Relaxed structures: ZnHfN2

In ZnHfN2, one N atom in 18 (6-fold site) was replaced by O or P. All runs used one cell of 36 atoms, in which the atoms and the lattice relaxed.

ZnHfN2 (P3m1), relaxed in HISS:
{"group": "P3m1", "cell": {"a": 3.238, "c": 5.271}, "sites": [["Hf", "1c", "2/3", "1/3", 0.5504], ["N", "1a", 0, 0, 0.3657], ["N", "1b", "1/3", "2/3", 0.8043], ["Zn", "1a", 0, 0, 0.9999]]}

O substituting for N (6-fold site) in ZnHfN2 (P3m1), 1 in 18, relaxed in r2SCAN:
{"group": "R3m", "cell": {"a": 9.739, "c": 15.906}, "sites": [["Hf", "9b", 0.2205, 0.4411, 0.4042], ["Hf", "9b", 0.2213, 0.1106, 0.4074], ["Hf", "9b", 0.2214, 0.1107, 0.0715], ["N", "3a", 0, 0, 0.1567], ["N", "3a", 0, 0, 0.4916], ["N", "9b", 0.1108, 0.5554, 0.01], ["N", "9b", 0.1109, 0.5554, 0.6766], ["N", "9b", 0.1109, 0.2218, 0.6774], ["N", "18c", 0.0015, 0.3348, 0.4909], ["O", "3a", 0, 0, 0.8197], ["Zn", "9b", 0.091, 0.5455, 0.5574], ["Zn", "9b", 0.1106, 0.5553, 0.2228], ["Zn", "9b", 0.1106, 0.2212, 0.2219]]}

O substituting for N (6-fold site) in ZnHfN2 (P3m1), 1 in 18, relaxed in PBEsol:
{"group": "R3m", "cell": {"a": 9.698, "c": 15.82}, "sites": [["Hf", "9b", 0.2205, 0.4411, 0.4044], ["Hf", "9b", 0.2214, 0.1107, 0.4077], ["Hf", "9b", 0.2215, 0.1108, 0.0719], ["N", "3a", 0, 0, 0.157], ["N", "3a", 0, 0, 0.4918], ["N", "9b", 0.1109, 0.2218, 0.6771], ["N", "9b", 0.1109, 0.5555, 0.6764], ["N", "9b", 0.111, 0.5555, 0.0097], ["N", "18c", 0.0015, 0.3346, 0.491], ["O", "3a", 0, 0, 0.8204], ["Zn", "9b", 0.0905, 0.5453, 0.5572], ["Zn", "9b", 0.1106, 0.2213, 0.2216], ["Zn", "9b", 0.1109, 0.5555, 0.2225]]}

O substituting for N (6-fold site) in ZnHfN2 (P3m1), 1 in 18, relaxed in HSE06:
{"group": "R3m", "cell": {"a": 9.749, "c": 15.947}, "sites": [["Hf", "9b", 0.2207, 0.4414, 0.4045], ["Hf", "9b", 0.2211, 0.1105, 0.4073], ["Hf", "9b", 0.2214, 0.1107, 0.0715], ["N", "3a", 0, 0, 0.1562], ["N", "3a", 0, 0, 0.4911], ["N", "9b", 0.1105, 0.5552, 0.0103], ["N", "9b", 0.1108, 0.5554, 0.677], ["N", "9b", 0.1109, 0.2218, 0.6776], ["N", "18c", 0.0001, 0.332, 0.8238], ["O", "3a", 0, 0, 0.819], ["Zn", "9b", 0.0909, 0.5454, 0.5576], ["Zn", "9b", 0.1103, 0.5551, 0.2229], ["Zn", "9b", 0.1105, 0.2211, 0.222]]}

P substituting for N (6-fold site) in ZnHfN2 (P3m1), 1 in 18, relaxed in r2SCAN:
{"group": "R3m", "cell": {"a": 9.834, "c": 15.955}, "sites": [["Hf", "9b", 0.2197, 0.4395, 0.4004], ["Hf", "9b", 0.2212, 0.1106, 0.0706], ["Hf", "9b", 0.2221, 0.4442, 0.0743], ["N", "3a", 0, 0, 0.1553], ["N", "3a", 0, 0, 0.4909], ["N", "9b", 0.1077, 0.5538, 0.6794], ["N", "9b", 0.1098, 0.2195, 0.3433], ["N", "9b", 0.1104, 0.5552, 0.3429], ["N", "18c", 0.0004, 0.3376, 0.8227], ["P", "3a", 0, 0, 0.8438], ["Zn", "9b", 0.0795, 0.5398, 0.5586], ["Zn", "9b", 0.1083, 0.5542, 0.2208], ["Zn", "9b", 0.1104, 0.2208, 0.2212]]}

P substituting for N (6-fold site) in ZnHfN2 (P3m1), 1 in 18, relaxed in PBEsol:
{"group": "R3m", "cell": {"a": 9.793, "c": 15.856}, "sites": [["Hf", "9b", 0.2198, 0.4397, 0.4008], ["Hf", "9b", 0.2213, 0.1106, 0.071], ["Hf", "9b", 0.2222, 0.4444, 0.0743], ["N", "3a", 0, 0, 0.1556], ["N", "3a", 0, 0, 0.4911], ["N", "9b", 0.108, 0.554, 0.6792], ["N", "9b", 0.1097, 0.2194, 0.343], ["N", "9b", 0.1104, 0.5552, 0.3427], ["N", "18c", 0.0003, 0.3372, 0.8229], ["P", "3a", 0, 0, 0.8445], ["Zn", "9b", 0.0784, 0.5392, 0.5584], ["Zn", "9b", 0.1084, 0.5542, 0.2205], ["Zn", "9b", 0.1104, 0.2207, 0.2209]]}

P substituting for N (6-fold site) in ZnHfN2 (P3m1), 1 in 18, relaxed in HISS:
{"group": "R3m", "cell": {"a": 9.811, "c": 15.923}, "sites": [["Hf", "9b", 0.2196, 0.4393, 0.4006], ["Hf", "9b", 0.2211, 0.1106, 0.0705], ["Hf", "9b", 0.2222, 0.4443, 0.0743], ["N", "3a", 0, 0, 0.155], ["N", "3a", 0, 0, 0.4907], ["N", "9b", 0.1074, 0.5537, 0.6796], ["N", "9b", 0.1099, 0.2197, 0.3434], ["N", "9b", 0.1106, 0.5553, 0.3431], ["N", "18c", 0.0005, 0.3376, 0.8224], ["P", "3a", 0, 0, 0.8435], ["Zn", "9b", 0.0794, 0.5397, 0.5588], ["Zn", "9b", 0.1083, 0.5542, 0.221], ["Zn", "9b", 0.1104, 0.2208, 0.2212]]}

P substituting for N (6-fold site) in ZnHfN2 (P3m1), 1 in 18, relaxed in HSE06:
{"group": "R3m", "cell": {"a": 9.843, "c": 16.002}, "sites": [["Hf", "9b", 0.2196, 0.4393, 0.4006], ["Hf", "9b", 0.2211, 0.1106, 0.0705], ["Hf", "9b", 0.2221, 0.4442, 0.0743], ["N", "3a", 0, 0, 0.1547], ["N", "3a", 0, 0, 0.4904], ["N", "9b", 0.1076, 0.5538, 0.6798], ["N", "9b", 0.1098, 0.2197, 0.3435], ["N", "9b", 0.1106, 0.5553, 0.3433], ["N", "18c", 0.0004, 0.3375, 0.8221], ["P", "3a", 0, 0, 0.8435], ["Zn", "9b", 0.0791, 0.5396, 0.5589], ["Zn", "9b", 0.1082, 0.5541, 0.221], ["Zn", "9b", 0.1104, 0.2209, 0.2212]]}
